Relaxed structures: Ga2AlSb3

In Ga2AlSb3, every Sb atom was replaced by P, As or Bi. Each began in the structure of Ga2AlSb3, and the atoms and the lattice relaxed within its symmetry.

Ga2AlSb3 (Pmm2), relaxed in r2SCAN:
{"group": "Pmm2", "cell": {"a": 4.35, "b": 13.046, "c": 6.144}, "sites": [["Al", "2g", 0, 0.3329, 0.9995], ["Ga", "1a", 0, 0, 0.0007], ["Ga", "1d", 0.5, 0.5, 0.4997], ["Ga", "2h", 0.5, 0.1657, 0.5001], ["Sb", "1b", 0, 0.5, 0.2506], ["Sb", "1c", 0.5, 0, 0.7516], ["Sb", "2g", 0, 0.1658, 0.2509], ["Sb", "2h", 0.5, 0.333, 0.7482]]}

Ga2AlSb3 (Pmm2), relaxed in PBEsol:
{"group": "Pmm2", "cell": {"a": 4.336, "b": 13.001, "c": 6.12}, "sites": [["Al", "2g", 0, 0.3328, 0.9996], ["Ga", "1a", 0, 0, 0.0006], ["Ga", "1d", 0.5, 0.5, 0.4997], ["Ga", "2h", 0.5, 0.1657, 0.5], ["Sb", "1b", 0, 0.5, 0.2509], ["Sb", "1c", 0.5, 0, 0.7517], ["Sb", "2g", 0, 0.1656, 0.2511], ["Sb", "2h", 0.5, 0.333, 0.7478]]}

Ga2AlP3 (Pmm2), relaxed in r2SCAN:
{"group": "Pmm2", "cell": {"a": 3.863, "b": 11.593, "c": 5.456}, "sites": [["Al", "2g", 0, 0.3331, 0.9998], ["Ga", "1a", 0, 0, 0.0004], ["Ga", "1d", 0.5, 0.5, 0.5], ["Ga", "2h", 0.5, 0.1661, 0.5], ["P", "1b", 0, 0.5, 0.2496], ["P", "1c", 0.5, 0, 0.7508], ["P", "2g", 0, 0.1663, 0.25], ["P", "2h", 0.5, 0.3331, 0.7497]]}

Ga2AlP3 (Pmm2), relaxed in PBEsol:
{"group": "Pmm2", "cell": {"a": 3.855, "b": 11.572, "c": 5.444}, "sites": [["Al", "2g", 0, 0.333, 0.9998], ["Ga", "1a", 0, 0, 0.0003], ["Ga", "1d", 0.5, 0.5, 0.5001], ["Ga", "2h", 0.5, 0.166, 0.5], ["P", "1b", 0, 0.5, 0.2501], ["P", "1c", 0.5, 0, 0.7509], ["P", "2g", 0, 0.1661, 0.2503], ["P", "2h", 0.5, 0.3331, 0.7492]]}

Ga2AlAs3 (Pmm2), relaxed in r2SCAN:
{"group": "Pmm2", "cell": {"a": 4.012, "b": 12.033, "c": 5.667}, "sites": [["Al", "2g", 0, 0.3332, 0.9995], ["As", "1b", 0, 0.5, 0.2492], ["As", "1c", 0.5, 0, 0.7508], ["As", "2g", 0, 0.1667, 0.2499], ["As", "2h", 0.5, 0.3332, 0.7503], ["Ga", "1a", 0, 0, 0.0008], ["Ga", "1d", 0.5, 0.5, 0.4998], ["Ga", "2h", 0.5, 0.1663, 0.5]]}

Ga2AlAs3 (Pmm2), relaxed in PBEsol:
{"group": "Pmm2", "cell": {"a": 4.009, "b": 12.021, "c": 5.66}, "sites": [["Al", "2g", 0, 0.3332, 0.9996], ["As", "1b", 0, 0.5, 0.2497], ["As", "1c", 0.5, 0, 0.751], ["As", "2g", 0, 0.1664, 0.2501], ["As", "2h", 0.5, 0.3332, 0.7498], ["Ga", "1a", 0, 0, 0.0006], ["Ga", "1d", 0.5, 0.5, 0.4999], ["Ga", "2h", 0.5, 0.1662, 0.5]]}

Ga2AlBi3 (Pmm2), relaxed in PBEsol:
{"group": "Pmm2", "cell": {"a": 4.488, "b": 13.46, "c": 6.33}, "sites": [["Al", "2g", 0, 0.3331, 0.9996], ["Bi", "1b", 0, 0.5, 0.2508], ["Bi", "1c", 0.5, 0, 0.7511], ["Bi", "2g", 0, 0.1659, 0.2505], ["Bi", "2h", 0.5, 0.3331, 0.7487], ["Ga", "1a", 0, 0, 0.0006], ["Ga", "1d", 0.5, 0.5, 0.4998], ["Ga", "2h", 0.5, 0.166, 0.5]]}

Ga2AlBi3 (Pmm2), held on the lattice of Ga2AlSb3, relaxed in r2SCAN:
{"group": "Pmm2", "cell": {"a": 4.352, "b": 13.057, "c": 6.135}, "sites": [["Al", "2g", 0, 0.3331, 0.9994], ["Bi", "1b", 0, 0.5, 0.2501], ["Bi", "1c", 0.5, 0, 0.7517], ["Bi", "2g", 0, 0.1662, 0.2506], ["Bi", "2h", 0.5, 0.3331, 0.7487], ["Ga", "1a", 0, 0, 0.001], ["Ga", "1d", 0.5, 0.5, 0.4997], ["Ga", "2h", 0.5, 0.1659, 0.5001]]}

Ga2AlBi3 (Pmm2), held on the lattice of Ga2AlSb3, relaxed in PBEsol:
{"group": "Pmm2", "cell": {"a": 4.339, "b": 13.018, "c": 6.107}, "sites": [["Al", "2g", 0, 0.333, 0.9995], ["Bi", "1b", 0, 0.5, 0.2504], ["Bi", "1c", 0.5, 0, 0.7517], ["Bi", "2g", 0, 0.166, 0.2507], ["Bi", "2h", 0.5, 0.333, 0.7483], ["Ga", "1a", 0, 0, 0.0009], ["Ga", "1d", 0.5, 0.5, 0.4998], ["Ga", "2h", 0.5, 0.1658, 0.5001]]}
